Relaxed structures: PbSnSSe

In PbSnSSe, every Sn atom was replaced by Mg, Zn, Ge or Cd. Each began in the structure of PbSnSSe, and the atoms and the lattice relaxed within its symmetry.

PbGeSSe (Pmm2), held on the lattice of PbSnSSe, relaxed in PBE (VASP):
{"group": "Pmm2", "cell": {"a": 4.248, "b": 6.033, "c": 4.407}, "sites": [["Ge", "1a", 0, 0, 0.1726], ["Pb", "1d", 0.5, 0.5, 0.7418], ["S", "1c", 0.5, 0, 0.8425], ["Se", "1b", 0, 0.5, 0.243]]}
